Computed properties of Cu2CdO4 (Fd-3m)

This crystal was modelled from Cu2ZnO4 (I41/amd) by replacing Zn by Cd, then relaxing it anew from a structure of space group Fd-3m.

Method
The geometry is from LDA (VASP, 520 eV cutoff) under symmetry constraints. Values from the machine-learned potential SevenNet-0 follow a separate relaxation.

Computing times, on virtual CPUs of a shared server
Method | k-points | One run
LDA (VASP) | 7×7×7 | 2 min on 6 CPUs
SevenNet-0 | n/a | under 1 s on 1 CPU
One run is the wall time to compute the 14-atom cell from scratch, at fixed geometry with those k-points, plus any analysis of its bands, orbitals and charges, which differs between methods.

The density of states is a broadened average over interpolated bands, and can be 20% or more from the value at the Fermi level itself. LDA often misses the gap of magnetic compounds like this one. The spins were started parallel, and another order may lie lower.

Structure
The crystal is cubic (Fd-3m). Its primitive cell in fractional coordinates:
a, b, c = 6.001, 6.001, 6.001 Å; α, β, γ = 60°, 60°, 60°
O 0.9336 0.3555 0.3555
O 0.3555 0.3555 0.9336
O 0.3555 0.3555 0.3555
O 0.3164 0.8945 0.8945
O 0.8945 0.3164 0.8945
O 0.8945 0.8945 0.3164
O 0.3555 0.9336 0.3555
O 0.8945 0.8945 0.8945
Cu 0.125 0.125 0.625
Cu 0.625 0.125 0.125
Cu 0.125 0.125 0.125
Cu 0.125 0.625 0.125
Cd 0.75 0.75 0.75
Cd 0.5 0.5 0.5

Stability
At 0 K, SevenNet-0 finds it unstable, with imaginary vibration at the zone centre (down to 105i cm⁻¹). In LDA another structure, of space group I41/a, lies 165 meV/atom lower.

Properties
Property | LDA | SevenNet-0
Formation energy (eV/atom) | −0.826 | −0.589
Spin moment per atom (μB) | 0.24 | n/a
Volume per atom (Å³) | 10.92 | 11.81
Bulk modulus (GPa) | n/a | 151
Density of states within 0.4 eV of E_F (states/eV per atom) | 0.87 | n/a

It has no band gap in LDA, and the states at the Fermi level are mainly Cu d and O p.